Relaxed structures: Ti3Ru2Sn3

One point defect at a time was put into Ti3Ru2Sn3: Ru-on-Ti antisite; Sn-on-Ru antisite. The perfect cell has 24 atoms. Its lattice was held, and the atoms relaxed.

Ti3Ru2Sn3 (P-62m), relaxed in AM05 (VASP):
{"group": "P-62m", "cell": {"a": 7.238, "c": 3.056}, "sites": [["Ru", "2d", "1/3", "2/3", 0.5], ["Sn", "3g", 0, 0.2533, 0.5], ["Ti", "3f", 0, 0.5996, 0]]}

Ti3Ru2Sn3 (P-62m), relaxed in r2SCAN+SOC (our DFT code):
{"group": "P-62m", "cell": {"a": 7.287, "c": 3.084}, "sites": [["Ru", "2d", "1/3", "2/3", 0.5], ["Sn", "3g", 0, 0.2532, 0.5], ["Ti", "3f", 0, 0.5988, 0]]}

A neutral Ru-on-Ti antisite in Ti3Ru2Sn3 (P-62m), 24-atom cell, relaxed in r2SCAN (our DFT code):
{"group": "Amm2", "cell": {"a": 9.251, "b": 12.625, "c": 7.289}, "sites": [["Ru", "2a", 0, 0, 0.3525], ["Ru", "4e", 0.5, 0.1687, 0.5068], ["Ru", "8f", 0.1653, 0.1712, 0.5029], ["Sn", "2b", 0.5, 0, 0.7484], ["Sn", "4c", 0.1569, 0, 0.7334], ["Sn", "4e", 0.5, 0.1253, 0.1339], ["Sn", "8f", 0.1678, 0.125, 0.1292], ["Ti", "4c", 0.3283, 0, 0.4043], ["Ti", "4d", 0, 0.2018, 0.8003], ["Ti", "8f", 0.3315, 0.2002, 0.8034]]}

A neutral Ru-on-Ti antisite in Ti3Ru2Sn3 (P-62m), 24-atom cell, relaxed in PBEsol (our DFT code):
{"group": "Amm2", "cell": {"a": 9.171, "b": 12.55, "c": 7.246}, "sites": [["Ru", "2a", 0, 0, 0.3563], ["Ru", "4e", 0.5, 0.1685, 0.5065], ["Ru", "8f", 0.165, 0.1705, 0.5026], ["Sn", "2b", 0.5, 0, 0.7483], ["Sn", "4c", 0.158, 0, 0.7351], ["Sn", "4e", 0.5, 0.1255, 0.1335], ["Sn", "8f", 0.1675, 0.1251, 0.1287], ["Ti", "4c", 0.3279, 0, 0.4024], ["Ti", "4d", 0, 0.201, 0.8005], ["Ti", "8f", 0.3317, 0.1996, 0.8036]]}

A neutral Ru-on-Ti antisite in Ti3Ru2Sn3 (P-62m), 24-atom cell, relaxed in r2SCAN+SOC (our DFT code):
{"group": "Amm2", "cell": {"a": 9.252, "b": 12.622, "c": 7.287}, "sites": [["Ru", "2a", 0, 0, 0.3525], ["Ru", "4e", 0.5, 0.1687, 0.5068], ["Ru", "8f", 0.1653, 0.1711, 0.5029], ["Sn", "2b", 0.5, 0, 0.7482], ["Sn", "4c", 0.157, 0, 0.7333], ["Sn", "4e", 0.5, 0.1254, 0.1339], ["Sn", "8f", 0.1678, 0.1251, 0.1292], ["Ti", "4c", 0.3284, 0, 0.4041], ["Ti", "4d", 0, 0.2017, 0.8003], ["Ti", "8f", 0.3315, 0.2001, 0.8036]]}

A neutral Sn-on-Ru antisite in Ti3Ru2Sn3 (P-62m), 24-atom cell, relaxed in r2SCAN (our DFT code):
{"group": "P-6", "cell": {"a": 7.289, "c": 9.251}, "sites": [["Ru", "1c", "1/3", "2/3", 0], ["Ru", "2h", "1/3", "2/3", 0.3346], ["Ru", "2i", "2/3", "1/3", 0.3347], ["Sn", "1e", "2/3", "1/3", 0], ["Sn", "3j", 0.0098, 0.2457, 0], ["Sn", "6l", 0.2604, 0.0084, 0.335], ["Ti", "3k", 0.0102, 0.6131, 0.5], ["Ti", "6l", 0.0189, 0.614, 0.1732]]}

A neutral Sn-on-Ru antisite in Ti3Ru2Sn3 (P-62m), 24-atom cell, relaxed in PBEsol (our DFT code):
{"group": "P-6", "cell": {"a": 7.246, "c": 9.171}, "sites": [["Ru", "1c", "1/3", "2/3", 0], ["Ru", "2h", "1/3", "2/3", 0.3346], ["Ru", "2i", "2/3", "1/3", 0.3356], ["Sn", "1e", "2/3", "1/3", 0], ["Sn", "3j", 0.0099, 0.2458, 0], ["Sn", "6l", 0.2597, 0.0081, 0.3347], ["Ti", "3k", 0.0098, 0.6134, 0.5], ["Ti", "6l", 0.0181, 0.6141, 0.1733]]}

A neutral Sn-on-Ru antisite in Ti3Ru2Sn3 (P-62m), 24-atom cell, relaxed in AM05 (VASP):
{"group": "P-6", "cell": {"a": 7.238, "c": 9.169}, "sites": [["Ru", "1c", "1/3", "2/3", 0], ["Ru", "2h", "1/3", "2/3", 0.3345], ["Ru", "2i", "2/3", "1/3", 0.3359], ["Sn", "1e", "2/3", "1/3", 0], ["Sn", "3j", 0.0103, 0.2463, 0], ["Sn", "6l", 0.2602, 0.0085, 0.3347], ["Ti", "3k", 0.0106, 0.6136, 0.5], ["Ti", "6l", 0.018, 0.6139, 0.1732]]}

A neutral Sn-on-Ru antisite in Ti3Ru2Sn3 (P-62m), 24-atom cell, relaxed in r2SCAN+SOC (our DFT code):
{"group": "P-6", "cell": {"a": 7.287, "c": 9.252}, "sites": [["Ru", "1c", "1/3", "2/3", 0], ["Ru", "2h", "1/3", "2/3", 0.3346], ["Ru", "2i", "2/3", "1/3", 0.3349], ["Sn", "1e", "2/3", "1/3", 0], ["Sn", "3j", 0.0099, 0.2458, 0], ["Sn", "6l", 0.2605, 0.0084, 0.3349], ["Ti", "3k", 0.0104, 0.6133, 0.5], ["Ti", "6l", 0.0187, 0.614, 0.1731]]}
